Orthorhombic TaMn5 from first principles

TaMn5 was modelled from VCr5 (Cmmm) by replacing V by Ta, then replacing Cr by Mn.

Structure relaxed by PBEsol in a DFT program. Relaxed separately: the machine-learned potential PET-OMat-S.

Computing times, on virtual CPUs of a shared AMD EPYC server
Method | k-points | One run
PBEsol | 10×10×13 | 2.5 min on 2 CPUs
r2SCAN | 10×10×13 | 2.3 min on 2 CPUs
PET-OMat-S | n/a | under 1 s on 1 CPU
PBEsol+DMFT (w2dynamics) | 14×10×10 | not given
One run is the wall time to compute the 6-atom cell from scratch, at fixed geometry with those k-points, plus any analysis of its bands, orbitals and charges, which differs between methods. DMFT's k-points and times are for primitive cells, which can have fewer atoms, and one run covers its bands and all the iterations of its loop.

The formation energy's elemental references include antiferromagnetic fcc Mn. The density of states is a broadened average over interpolated bands, and can be 20% or more from the value at the Fermi level itself. The spins were started parallel, and another order may lie lower.

The crystal is orthorhombic (Cmmm). Its primitive cell in JSON:
{"lattice_angstrom": [[1.9991, -5.9538, 0.0], [1.9991, 5.9538, 0.0], [0.0, 0.0, 2.9871]], "species": ["Ta", "Mn", "Mn", "Mn", "Mn", "Mn"], "fractional": [[0.0, 0.0, 0.0], [0.5, 0.5, 0.5], [0.6731, 0.3269, 0.0], [0.3269, 0.6731, 0.0], [0.8258, 0.1742, 0.5], [0.1742, 0.8258, 0.5]]}

Formation energy (eV/atom): PBEsol gives 0.035, PET-OMat-S gives 0.011
Spin moment per atom (μB): PBEsol gives 0.64
Volume per atom (Å³): PBEsol gives 11.85, PET-OMat-S gives 12.43
Bulk modulus (GPa): PET-OMat-S gives 154
Density of states within 0.4 eV of E_F (states/eV per atom): PBEsol gives 1.33

It has no band gap in PBEsol, and the states at the Fermi level are mainly Mn d. The hybrid HSE06 in a DFT program has no result, as its electronic state failed the program's own checks. The hybrid HSE12s in a DFT program has no result, as its electronic state failed the program's own checks. Dynamical mean-field theory (PBEsol+DMFT in w2dynamics; U = 6 eV and J = 0.76 eV on Mn d) describes the paramagnet at 600 K. Such results depend on U and J. The paramagnet is a metal whose quasiparticles are damped, so its mass enhancement is rough. It has a mass enhancement of 2.6 and unscreened d moments of up to 1.6 μB.

At 0 K, PET-OMat-S finds no imaginary vibration in a supercell of 12 atoms. In PBEsol it is unstable against its elements.